Relaxed structures: CdZn5Se3Te3

In CdZn5Se3Te3, one Se atom in 9 (site 2 of 3) was replaced by P, S or Sb. All runs used one cell of 36 atoms, in which the atoms and the lattice relaxed.

CdZn5Se3Te3 (Cm), relaxed in SG4 (VASP):
{"group": "Cm", "cell": {"a": 15.58, "b": 4.186, "c": 9.918, "beta": 105.56}, "sites": [["Cd", "2a", 0.0636, 0.5, 0.1204], ["Se", "2a", 0.1679, 0, 0.1847], ["Se", "2a", 0.2617, 0.5, 0.9025], ["Se", "2a", 0.315, 0.5, 0.5157], ["Te", "2a", 0.1015, 0, 0.5653], ["Te", "2a", 0.4241, 0, 0.2435], ["Te", "2a", 0.4799, 0, 0.8342], ["Zn", "2a", 0.1168, 0.5, 0.7258], ["Zn", "2a", 0.2304, 0, 0.4384], ["Zn", "2a", 0.2754, 0, 0.0434], ["Zn", "2a", 0.3763, 0.5, 0.7715], ["Zn", "2a", 0.4374, 0.5, 0.4045]]}

CdZn5Se3Te3 (Cm), relaxed in HSE06 (our DFT code):
{"group": "Cm", "cell": {"a": 15.77, "b": 4.237, "c": 10.046, "beta": 105.58}, "sites": [["Cd", "2a", 0.0639, 0.5, 0.1199], ["Se", "2a", 0.167, 0, 0.1849], ["Se", "2a", 0.2616, 0.5, 0.9026], ["Se", "2a", 0.3154, 0.5, 0.5151], ["Te", "2a", 0.1013, 0, 0.566], ["Te", "2a", 0.4247, 0, 0.2427], ["Te", "2a", 0.48, 0, 0.8351], ["Zn", "2a", 0.1169, 0.5, 0.7261], ["Zn", "2a", 0.23, 0, 0.4386], ["Zn", "2a", 0.2751, 0, 0.0447], ["Zn", "2a", 0.3765, 0.5, 0.7711], ["Zn", "2a", 0.4374, 0.5, 0.4032]]}

P substituting for Se (site 2 of 3) in CdZn5Se3Te3 (Cm), 1 in 9, relaxed in r2SCAN (our DFT code):
36
Lattice="-2.7096 0 9.5933 7.8491 -6.2895 0.0438 7.8491 6.2895 0.0438" pbc="T T T"
Zn 4.19 0.006 0.451
Zn 12.039 2.09 0.494
Zn 11.907 -2.096 0.561
Cd 8.524 4.193 1.205
Cd 8.615 -4.059 1.262
Cd 8.615 -0.134 1.262
Se 2.121 0.002 1.784
Se 9.97 2.094 1.827
P 10 -2.096 1.851
Te 6.019 -4.2 2.348
Te 6.019 0.007 2.348
Te 5.996 4.193 2.353
Zn 5.779 -2.097 3.899
Zn 5.761 2.097 3.907
Zn 13.61 -0.001 3.951
Zn 10.258 -2.096 4.137
Zn 2.438 0.004 4.214
Zn 10.287 2.092 4.258
Se 3.562 -2.097 4.97
Se 11.399 -0.003 5.017
Se 3.55 2.099 4.973
Te 0.056 0.004 5.424
Te 7.912 -2.096 5.472
Te 7.905 2.093 5.468
Zn 7.706 -4.19 7.041
Zn 7.706 -0.003 7.041
Zn 7.716 4.193 7.026
Zn 3.83 -2.096 7.425
Zn 3.799 2.087 7.42
Zn 11.648 0.009 7.463
Te 5.273 4.193 8.041
Te 5.276 -4.201 8.083
Te 5.276 0.008 8.083
Se 1.665 -2.096 8.67
Se 9.511 -0.006 8.721
Se 1.662 2.102 8.677

P substituting for Se (site 2 of 3) in CdZn5Se3Te3 (Cm), 1 in 9, relaxed in PBEsol (our DFT code):
36
Lattice="-2.6873 0 9.5266 7.7855 -6.2403 0.0438 7.7855 6.2403 0.0438" pbc="T T T"
Zn 4.158 0.007 0.442
Zn 11.815 -2.08 0.548
Zn 11.943 2.074 0.486
Cd 8.453 4.16 1.199
Cd 8.537 -4.027 1.256
Cd 8.537 -0.134 1.256
P 9.917 -2.08 1.836
Se 2.099 0.006 1.767
Se 9.885 2.074 1.811
Te 5.968 -4.168 2.332
Te 5.968 0.008 2.332
Te 5.944 4.16 2.333
Zn 5.732 -2.08 3.873
Zn 13.498 -0.003 3.926
Zn 5.712 2.083 3.882
Zn 10.176 -2.08 4.111
Zn 2.419 0.004 4.182
Zn 10.205 2.076 4.226
Se 3.531 -2.08 4.939
Se 3.517 2.085 4.943
Se 11.303 -0.005 4.987
Te 7.85 -2.08 5.428
Te 0.055 0.005 5.381
Te 7.841 2.075 5.425
Zn 7.644 -4.156 6.991
Zn 7.644 -0.004 6.991
Zn 7.656 4.16 6.976
Zn 3.805 -2.08 7.377
Zn 11.56 0.01 7.416
Zn 3.774 2.07 7.372
Te 5.238 -4.168 8.036
Te 5.238 0.008 8.036
Te 5.236 4.16 7.99
Se 1.655 -2.08 8.61
Se 1.651 2.088 8.618
Se 9.437 -0.008 8.661

P substituting for Se (site 2 of 3) in CdZn5Se3Te3 (Cm), 1 in 9, relaxed in HSE06 (our DFT code):
36
Lattice="-2.7663 0 9.6873 7.8676 -6.3236 0.0031 7.8676 6.3236 0.0031" pbc="T T T"
Zn 4.202 0 0.435
Zn 12.07 2.108 0.439
Zn 11.925 -2.108 0.474
Cd 8.629 -4.105 1.225
Cd 8.629 -0.111 1.225
Cd 8.514 4.216 1.164
P 10.014 -2.108 1.791
Se 2.115 -0.007 1.78
Se 9.983 2.115 1.783
Te 6.04 -4.219 2.348
Te 6.04 0.003 2.348
Te 5.994 4.216 2.354
Zn 5.76 -2.108 3.912
Zn 13.606 0.006 3.916
Zn 5.738 2.102 3.913
Zn 10.232 -2.108 4.109
Zn 2.415 0.001 4.23
Zn 10.282 2.107 4.233
Se 3.543 -2.108 5.001
Se 11.396 0 4.999
Se 3.528 2.108 4.996
Te 7.907 -2.108 5.483
Te 0.029 0 5.467
Te 7.896 2.107 5.47
Zn 7.698 4.216 7.042
Zn 7.687 -4.215 7.055
Zn 7.687 -0.001 7.055
Zn 3.807 -2.108 7.473
Zn 11.637 0.007 7.465
Zn 3.77 2.101 7.462
Te 5.261 -4.223 8.13
Te 5.261 0.007 8.13
Te 5.252 4.216 8.085
Se 1.635 -2.108 8.739
Se 9.502 0.002 8.747
Se 1.635 2.106 8.744

S substituting for Se (site 2 of 3) in CdZn5Se3Te3 (Cm), 1 in 9, relaxed in r2SCAN (our DFT code):
36
Lattice="-2.7173 0 9.5838 7.8327 -6.3127 0.0328 7.8327 6.3127 0.0328" pbc="T T T"
Zn 4.197 0 0.444
Zn 11.95 -2.104 0.532
Zn 12.03 2.104 0.477
Cd 8.562 -4.141 1.203
Cd 8.562 -0.067 1.203
Cd 8.5 4.208 1.19
S 9.971 -2.104 1.828
Se 2.125 0.012 1.782
Se 9.957 2.093 1.815
Te 6.014 -4.203 2.347
Te 6.014 -0.006 2.347
Te 5.972 4.208 2.362
Zn 5.753 -2.104 3.895
Zn 13.591 0.009 3.931
Zn 5.759 2.095 3.898
Zn 10.243 -2.104 4.169
Zn 2.416 0.002 4.219
Zn 10.249 2.102 4.251
Se 3.534 2.111 4.948
Se 3.539 -2.104 4.954
Se 11.367 -0.007 4.981
Te 7.898 -2.104 5.442
Te 0.054 0 5.432
Te 7.887 2.104 5.465
Zn 7.685 -4.203 6.992
Zn 7.685 -0.006 6.992
Zn 7.685 4.208 7.001
Zn 3.797 -2.104 7.413
Zn 3.781 2.111 7.421
Zn 11.613 -0.006 7.453
Te 5.246 -4.208 8.036
Te 5.246 -0.001 8.036
Te 5.242 4.208 8.025
Se 1.643 -2.104 8.668
Se 9.457 -0.014 8.716
Se 1.624 2.118 8.683

S substituting for Se (site 2 of 3) in CdZn5Se3Te3 (Cm), 1 in 9, relaxed in PBEsol (our DFT code):
36
Lattice="-2.6966 0 9.5165 7.7701 -6.2653 0.0318 7.7701 6.2653 0.0318" pbc="T T T"
Zn 4.167 0.001 0.437
Zn 11.854 -2.088 0.526
Zn 11.937 2.088 0.469
Cd 8.49 -4.109 1.194
Cd 8.49 -0.068 1.194
Cd 8.427 4.177 1.181
S 9.885 -2.088 1.809
Se 2.104 0.011 1.764
Se 9.874 2.077 1.796
Te 5.966 -4.171 2.332
Te 5.966 -0.006 2.332
Te 5.922 4.177 2.347
Zn 5.706 -2.088 3.87
Zn 13.482 0.009 3.905
Zn 5.712 2.079 3.873
Zn 10.16 -2.088 4.133
Zn 2.397 0.003 4.185
Zn 10.168 2.086 4.216
Se 3.507 -2.088 4.922
Se 11.272 -0.008 4.948
Se 3.502 2.097 4.916
Te 7.835 -2.088 5.399
Te 0.054 0 5.391
Te 7.824 2.088 5.423
Zn 7.625 -4.171 6.942
Zn 7.625 -0.006 6.942
Zn 7.626 4.177 6.95
Zn 3.77 -2.088 7.364
Zn 11.522 -0.007 7.403
Zn 3.751 2.095 7.371
Te 5.207 -4.177 7.982
Te 5.207 0 7.982
Te 5.204 4.177 7.97
Se 1.632 -2.088 8.608
Se 1.612 2.103 8.624
Se 9.383 -0.015 8.655

S substituting for Se (site 2 of 3) in CdZn5Se3Te3 (Cm), 1 in 9, relaxed in SG4 (VASP):
36
Lattice="-2.691 0 9.511 7.7684 -6.2672 0.0359 7.7684 6.2672 0.0359" pbc="T T T"
Zn 4.168 0.001 0.433
Zn 11.855 -2.089 0.534
Zn 11.937 2.088 0.469
Cd 8.488 -4.11 1.198
Cd 8.488 -0.068 1.198
Cd 8.424 4.178 1.185
S 9.886 -2.089 1.813
Se 2.107 0.011 1.763
Se 9.876 2.078 1.799
Te 5.961 -4.172 2.336
Te 5.961 -0.006 2.336
Te 5.919 4.178 2.355
Zn 5.706 -2.089 3.877
Zn 13.479 0.011 3.916
Zn 5.711 2.078 3.88
Zn 10.165 -2.089 4.132
Zn 2.403 0.003 4.182
Zn 10.171 2.086 4.218
Se 3.505 -2.089 4.923
Se 3.499 2.098 4.918
Se 11.268 -0.009 4.954
Te 7.839 -2.089 5.399
Te 0.059 0.001 5.386
Te 7.827 2.088 5.422
Zn 7.629 -4.172 6.943
Zn 7.629 -0.006 6.943
Zn 7.629 4.178 6.949
Zn 3.772 -2.089 7.363
Zn 11.521 -0.006 7.408
Zn 3.753 2.095 7.372
Te 5.209 -4.178 7.978
Te 5.209 0 7.978
Te 5.206 4.178 7.965
Se 1.636 -2.089 8.605
Se 1.616 2.106 8.623
Se 9.385 -0.017 8.659

S substituting for Se (site 2 of 3) in CdZn5Se3Te3 (Cm), 1 in 9, relaxed in HSE06 (our DFT code):
36
Lattice="-2.7273 0 9.6352 7.8639 -6.3436 0.0337 7.8639 6.3436 0.0337" pbc="T T T"
Zn 11.994 -2.115 0.539
Zn 4.211 0 0.45
Zn 12.075 2.114 0.484
Cd 8.594 -4.164 1.207
Cd 8.594 -0.065 1.207
Cd 8.533 4.229 1.194
S 9.993 -2.115 1.834
Se 2.119 0.011 1.789
Se 9.983 2.103 1.823
Te 6.042 -4.223 2.358
Te 6.042 -0.006 2.358
Te 6 4.229 2.372
Zn 5.779 -2.115 3.914
Zn 13.648 0.009 3.949
Zn 5.784 2.106 3.915
Zn 10.283 -2.115 4.189
Zn 2.426 0.003 4.238
Zn 10.29 2.112 4.272
Se 3.555 -2.115 4.982
Se 11.414 -0.008 5.008
Se 3.55 2.122 4.974
Te 7.927 -2.115 5.474
Te 0.052 0 5.462
Te 7.916 2.115 5.496
Zn 7.721 -4.224 7.032
Zn 7.721 -0.005 7.032
Zn 7.721 4.229 7.04
Zn 3.82 -2.115 7.455
Zn 11.667 -0.007 7.495
Zn 3.803 2.121 7.462
Te 5.272 -4.228 8.089
Te 5.272 -0.001 8.089
Te 5.268 4.229 8.077
Se 1.653 -2.115 8.716
Se 1.634 2.128 8.732
Se 9.498 -0.014 8.766

Sb substituting for Se (site 2 of 3) in CdZn5Se3Te3 (Cm), 1 in 9, spin-polarized, relaxed in r2SCAN (our DFT code):
36
Lattice="-2.7719 0 9.7004 7.8398 -6.3619 -0.0093 7.8398 6.3619 -0.0093" pbc="T T T"
Zn 12.044 -2.121 0.23
Zn 4.197 -0.02 0.425
Zn 12.037 2.14 0.415
Cd 8.44 4.241 1.129
Cd 8.51 -4.367 1.189
Cd 8.51 0.125 1.189
Sb 9.976 -2.121 1.762
Se 2.136 -0.09 1.807
Se 9.976 2.21 1.797
Te 5.913 4.241 2.333
Te 5.974 -4.249 2.371
Te 5.974 0.008 2.371
Zn 5.753 -2.121 3.916
Zn 13.549 -0.007 3.89
Zn 5.709 2.128 3.899
Zn 10.168 -2.121 4.337
Zn 2.393 -0.02 4.261
Zn 10.233 2.141 4.252
Se 3.538 -2.121 5.016
Se 11.35 0.019 4.989
Se 3.51 2.101 4.998
Te 0.012 -0.011 5.477
Te 7.852 2.132 5.468
Te 7.834 -2.121 5.56
Zn 7.654 -4.274 7.043
Zn 7.654 0.033 7.043
Zn 7.659 4.241 7.025
Zn 11.627 0.029 7.432
Zn 3.787 2.091 7.441
Zn 3.791 -2.121 7.487
Te 5.229 -4.249 8.112
Te 5.229 0.008 8.112
Te 5.203 4.241 8.06
Se 1.618 -2.121 8.742
Se 9.49 0.053 8.698
Se 1.65 2.067 8.707

Sb substituting for Se (site 2 of 3) in CdZn5Se3Te3 (Cm), 1 in 9, spin-polarized, relaxed in PBEsol (our DFT code) (doubtful):
36
Lattice="-2.7662 0 9.6128 7.803 -6.2998 -0.0152 7.803 6.2998 -0.0152" pbc="T T T"
Zn 12.008 -2.1 0.271
Zn 4.167 -0.008 0.41
Zn 11.97 2.108 0.395
Cd 8.436 4.2 1.126
Cd 8.413 -4.287 1.17
Cd 8.413 0.087 1.17
Sb 9.92 -2.1 1.714
Se 2.112 -0.046 1.771
Se 9.915 2.146 1.756
Te 5.94 4.2 2.31
Te 5.918 -4.212 2.353
Te 5.918 0.013 2.353
Zn 5.714 -2.1 3.885
Zn 13.487 -0.019 3.853
Zn 5.684 2.119 3.868
Zn 2.378 -0.01 4.207
Zn 10.181 2.11 4.191
Zn 10.129 -2.1 4.264
Se 11.297 0.013 4.936
Se 3.504 -2.1 4.961
Se 3.494 2.087 4.951
Te 0.016 -0.004 5.425
Te 7.819 2.104 5.41
Te 7.802 -2.1 5.486
Zn 7.622 -4.222 6.981
Zn 7.622 0.023 6.981
Zn 7.622 4.2 6.953
Zn 3.758 -2.1 7.413
Zn 11.569 0.022 7.361
Zn 3.766 2.078 7.376
Te 5.203 -4.204 8.023
Te 5.203 0.004 8.023
Te 5.19 4.2 7.99
Se 9.453 0.042 8.617
Se 1.65 2.058 8.632
Se 1.604 -2.1 8.664

Sb substituting for Se (site 2 of 3) in CdZn5Se3Te3 (Cm), 1 in 9, spin-polarized, relaxed in HSE06 (our DFT code):
36
Lattice="-2.7606 0 9.7895 7.8311 -6.4025 -0.0028 7.8311 6.4025 -0.0028" pbc="T T T"
Zn 12.024 -2.134 0.162
Zn 4.194 -0.033 0.442
Zn 12.025 2.168 0.439
Cd 8.391 4.268 1.145
Cd 8.556 -4.406 1.195
Cd 8.556 0.137 1.195
Sb 9.993 -2.134 1.831
Se 2.122 -0.12 1.839
Se 9.954 2.254 1.836
Te 6 -4.272 2.38
Te 6 0.003 2.38
Te 5.829 4.268 2.354
Zn 5.761 -2.134 3.938
Zn 13.53 0.01 3.926
Zn 5.698 2.124 3.929
Zn 2.392 -0.03 4.31
Zn 10.223 2.164 4.307
Zn 10.184 -2.134 4.42
Se 3.549 -2.134 5.074
Se 11.34 0.034 5.062
Se 3.509 2.1 5.065
Te 0.002 -0.021 5.527
Te 7.833 2.155 5.524
Te 7.825 -2.134 5.619
Zn 7.642 -4.306 7.096
Zn 7.642 0.038 7.096
Zn 7.647 4.268 7.101
Zn 11.631 0.041 7.514
Zn 3.8 2.093 7.517
Zn 3.805 -2.134 7.564
Te 5.233 -4.274 8.215
Te 5.233 0.006 8.215
Te 5.191 4.268 8.161
Se 1.619 -2.134 8.823
Se 9.472 0.066 8.779
Se 1.641 2.068 8.782
